Relaxed structures: Na6PBi

Biaxial strain was applied to Na6PBi in the (0001) plane. Positive strain is tensile. The atoms and the rest of the lattice relaxed, so that the only stress is the imposed one.

Na6PBi (P-6m2), +0.75% biaxial strain in the (0001) plane, relaxed in PBEsol (VASP):
{"group": "P-6m2", "cell": {"a": 5.221, "c": 9.189}, "sites": [["Bi", "1d", "1/3", "2/3", 0.5], ["Na", "1e", "2/3", "1/3", 0], ["Na", "1f", "2/3", "1/3", 0.5], ["Na", "2g", 0, 0, 0.3166], ["Na", "2h", "1/3", "2/3", 0.159], ["P", "1a", 0, 0, 0]]}

Na6PBi (P-6m2), +1.5% biaxial strain in the (0001) plane, relaxed in PBEsol (VASP):
{"group": "P-6m2", "cell": {"a": 5.26, "c": 9.177}, "sites": [["Bi", "1d", "1/3", "2/3", 0.5], ["Na", "1e", "2/3", "1/3", 0], ["Na", "1f", "2/3", "1/3", 0.5], ["Na", "2g", 0, 0, 0.3163], ["Na", "2h", "1/3", "2/3", 0.1594], ["P", "1a", 0, 0, 0]]}

Na6PBi (P-6m2), +2.25% biaxial strain in the (0001) plane, relaxed in PBEsol (VASP):
{"group": "P-6m2", "cell": {"a": 5.299, "c": 9.166}, "sites": [["Bi", "1d", "1/3", "2/3", 0.5], ["Na", "1e", "2/3", "1/3", 0], ["Na", "1f", "2/3", "1/3", 0.5], ["Na", "2g", 0, 0, 0.316], ["Na", "2h", "1/3", "2/3", 0.1597], ["P", "1a", 0, 0, 0]]}

Na6PBi (P-6m2), +2.25% biaxial strain in the (0001) plane, other dimensions held, relaxed in PBEsol (VASP):
{"group": "P-6m2", "cell": {"a": 5.299, "c": 9.203}, "sites": [["Bi", "1d", "1/3", "2/3", 0.5], ["Na", "1e", "2/3", "1/3", 0], ["Na", "1f", "2/3", "1/3", 0.5], ["Na", "2g", 0, 0, 0.3159], ["Na", "2h", "1/3", "2/3", 0.1597], ["P", "1a", 0, 0, 0]]}
